Trigonal CsMnVF6 from first principles

CsMnVF6 was derived from KMnVF6 (P312) by replacing K by Cs, then rearranging the V and Mn atoms into a pattern of space group P-31c.

VASP relaxed the cell in r2SCAN, with PBE PAW potentials (F, V_sv, Mn_pv, Cs_sv), a 520 eV cutoff, Gaussian smearing of 0.1 eV. A copy was also relaxed with PBEsol (VASP) and the machine-learned potential SevenNet-0.

Computing times, on virtual CPUs of a shared Intel Xeon server
Method | k-points | One run
r2SCAN (VASP) | 6×6×3 | not given
PBEsol (VASP) | 6×6×3 | not given
HSE06 (VASP) | 4×4×2 | not given
SevenNet-0 | n/a | under 1 s on 1 CPU
PBEsol+DMFT (w2dynamics) | 8×8×4 | 32 min on 8 CPUs
One run is the wall time to compute the 18-atom cell from scratch, at fixed geometry with those k-points, plus any analysis of its bands, orbitals and charges, which differs between methods. DMFT's k-points and times are for primitive cells, which can have fewer atoms, and one run covers its bands and all the iterations of its loop.

r2SCAN often misses the gap of magnetic compounds like this one. The formation energy's elemental references include antiferromagnetic fcc Mn. The spins were started parallel, and another order may lie lower.

The crystal is trigonal (P-31c). Its primitive cell in POSCAR format:
CsMnVF6
1.0
-2.7586 4.778 0
-2.7586 -4.778 0
0 0 12.7576
F Cs V Mn
12 2 2 2
Direct
0.4063 0.0434 0.3358
0.3845 0.9999 0.8358
0.9891 0.3954 0.3358
0.0325 0.4171 0.8358
0.6371 0.6262 0.3358
0.6153 0.6479 0.8358
0.9891 0.6262 0.1642
0.0325 0.6479 0.6642
0.6371 0.0434 0.1642
0.6153 0.9999 0.6642
0.4063 0.3954 0.1642
0.3845 0.4171 0.6642
0.0108 0.0216 0
0.0108 0.0216 0.5
0.6775 0.355 0.25
0.3441 0.6883 0.75
0.6775 0.355 0.75
0.3441 0.6883 0.25

Method | Formation energy (eV/atom) | Spin moment per atom (μB) | Volume per atom (Å³) | Bulk modulus (GPa)
r2SCAN | −3.110 | 0.78 | 18.68 | n/a
PBEsol | −2.676 | 0.78 | 18.35 | n/a
SevenNet-0 | n/a | n/a | 19.86 | 22

It has no band gap in r2SCAN. Dynamical mean-field theory (PBEsol+DMFT in w2dynamics; U = 6.8 eV and J = 0.76 eV on Mn d; U = 5.8 eV and J = 0.64 eV on V d; a static U of 12 eV on F p) describes the paramagnet at 600 K. Such results depend on U and J, and a gap is typically 0.6 eV off. The paramagnet is an insulator, whose states are 91% V and Mn d just below the gap and 95% just above. It has a gap of about 2.2 eV and unscreened d moments of up to 4.9 μB.

A sample of this composition has been made, with a cell that fits Fd-3m (Dahlke et al., 2006).

At 0 K, SevenNet-0 finds no imaginary vibration in a supercell of 72 atoms.